Relaxed structures: SnO2

In SnO2, one Sn atom in 8 was replaced by Cr or Sb. All runs used one cell of 24 atoms, in which the atoms and the lattice relaxed.

Cr substituting for Sn in SnO2 (Pa-3), 1 in 8, spin-polarized, relaxed in PBEsol (VASP):
{"group": "R-3", "cell": {"a": 7.131, "c": 17.745}, "sites": [["Cr", "3b", 0, 0, 0.5], ["O", "6c", 0, 0, 0.1705], ["O", "6c", 0, 0, 0.3244], ["O", "18f", 0.0423, 0.7855, 0.4451], ["O", "18f", 0.0542, 0.7789, 0.9433], ["Sn", "3a", 0, 0, 0], ["Sn", "9d", 0, 0.5, 0.5], ["Sn", "9e", 0, 0.5, 0]]}

Sb substituting for Sn in SnO2 (Pa-3), 1 in 8, relaxed in PBEsol (VASP):
{"group": "R-3", "cell": {"a": 7.251, "c": 17.934}, "sites": [["O", "6c", 0, 0, 0.1708], ["O", "6c", 0, 0, 0.3303], ["O", "18f", 0.0452, 0.7773, 0.444], ["O", "18f", 0.0519, 0.7762, 0.9434], ["Sb", "3b", 0, 0, 0.5], ["Sn", "3a", 0, 0, 0], ["Sn", "9d", 0, 0.5, 0.5], ["Sn", "9e", 0, 0.5, 0]]}
